Relaxed structures: La2TaNbO8

Biaxial strain was applied to La2TaNbO8 in the (100) plane. Positive strain is tensile. Indices refer to the conventional cell of the ordered crystal (C2). The atoms and the rest of the lattice relaxed, so that the only stress is the imposed one.

La2TaNbO8 (C2), -0.75% biaxial strain in the (100) plane, relaxed in r2SCAN (VASP):
{"group": "C2", "cell": {"a": 7.267, "b": 11.408, "c": 5.14, "beta": 129.37}, "sites": [["La", "2a", 0, 0.8685, 0], ["La", "2b", 0, 0.1321, 0.5], ["Nb", "2b", 0, 0.5997, 0.5], ["O", "4c", 0.1489, 0.2951, 0.9118], ["O", "4c", 0.149, 0.7044, 0.4116], ["O", "4c", 0.2273, 0.5315, 0.9424], ["O", "4c", 0.2348, 0.4676, 0.4466], ["Ta", "2a", 0, 0.4024, 0]]}

La2TaNbO8 (C2), -1.5% biaxial strain in the (100) plane, relaxed in r2SCAN (VASP):
{"group": "C2", "cell": {"a": 7.25, "b": 11.322, "c": 5.102, "beta": 128.75}, "sites": [["La", "2a", 0, 0.868, 0], ["La", "2b", 0, 0.1325, 0.5], ["Nb", "2b", 0, 0.5991, 0.5], ["O", "4c", 0.1495, 0.2943, 0.9122], ["O", "4c", 0.1495, 0.7052, 0.412], ["O", "4c", 0.2254, 0.5317, 0.9441], ["O", "4c", 0.2327, 0.4674, 0.4482], ["Ta", "2a", 0, 0.4031, 0]]}

La2TaNbO8 (C2), -2.25% biaxial strain in the (100) plane, relaxed in r2SCAN (VASP):
{"group": "C2", "cell": {"a": 7.235, "b": 11.235, "c": 5.063, "beta": 128.14}, "sites": [["La", "2a", 0, 0.8677, 0], ["La", "2b", 0, 0.1329, 0.5], ["Nb", "2b", 0, 0.5986, 0.5], ["O", "4c", 0.1502, 0.706, 0.4125], ["O", "4c", 0.1502, 0.2934, 0.9128], ["O", "4c", 0.2236, 0.532, 0.9454], ["O", "4c", 0.2307, 0.4672, 0.4494], ["Ta", "2a", 0, 0.4036, 0]]}

La2TaNbO8 (C2), -2.25% biaxial strain in the (100) plane, other dimensions held, relaxed in r2SCAN (VASP):
{"group": "C2", "cell": {"a": 7.225, "b": 11.235, "c": 5.063, "beta": 129.41}, "sites": [["La", "2a", 0, 0.8683, 0], ["La", "2b", 0, 0.1322, 0.5], ["Nb", "2b", 0, 0.6004, 0.5], ["O", "4c", 0.152, 0.7068, 0.4157], ["O", "4c", 0.1521, 0.2927, 0.9162], ["O", "4c", 0.2262, 0.5307, 0.9467], ["O", "4c", 0.2334, 0.4686, 0.451], ["Ta", "2a", 0, 0.4018, 0]]}
